Relaxed structures: Ga2AlN3

In Ga2AlN3, every N atom was replaced by P, As or Sb. Each began in the structure of Ga2AlN3, and the atoms and the lattice relaxed within its symmetry.

Ga2AlAs3 (P3m1), relaxed in PBEsol:
{"group": "P3m1", "cell": {"a": 3.994, "c": 19.734}, "sites": [["Al", "1b", "1/3", "2/3", 0.6664], ["Al", "1c", "2/3", "1/3", 0.8334], ["As", "1b", "1/3", "2/3", 0.1251], ["As", "1b", "1/3", "2/3", 0.4581], ["As", "1b", "1/3", "2/3", 0.7913], ["As", "1c", "2/3", "1/3", 0.2916], ["As", "1c", "2/3", "1/3", 0.6246], ["As", "1c", "2/3", "1/3", 0.9583], ["Ga", "1b", "1/3", "2/3", 0.0006], ["Ga", "1b", "1/3", "2/3", 0.3335], ["Ga", "1c", "2/3", "1/3", 0.167], ["Ga", "1c", "2/3", "1/3", 0.5001]]}

Ga2AlSb3 (P3m1), relaxed in PBEsol:
{"group": "P3m1", "cell": {"a": 4.318, "c": 21.346}, "sites": [["Al", "1b", "1/3", "2/3", 0.6661], ["Al", "1c", "2/3", "1/3", 0.834], ["Ga", "1b", "1/3", "2/3", 0.0012], ["Ga", "1b", "1/3", "2/3", 0.3332], ["Ga", "1c", "2/3", "1/3", 0.1671], ["Ga", "1c", "2/3", "1/3", 0.4993], ["Sb", "1b", "1/3", "2/3", 0.1256], ["Sb", "1b", "1/3", "2/3", 0.4576], ["Sb", "1b", "1/3", "2/3", 0.7913], ["Sb", "1c", "2/3", "1/3", 0.2916], ["Sb", "1c", "2/3", "1/3", 0.6237], ["Sb", "1c", "2/3", "1/3", 0.9593]]}
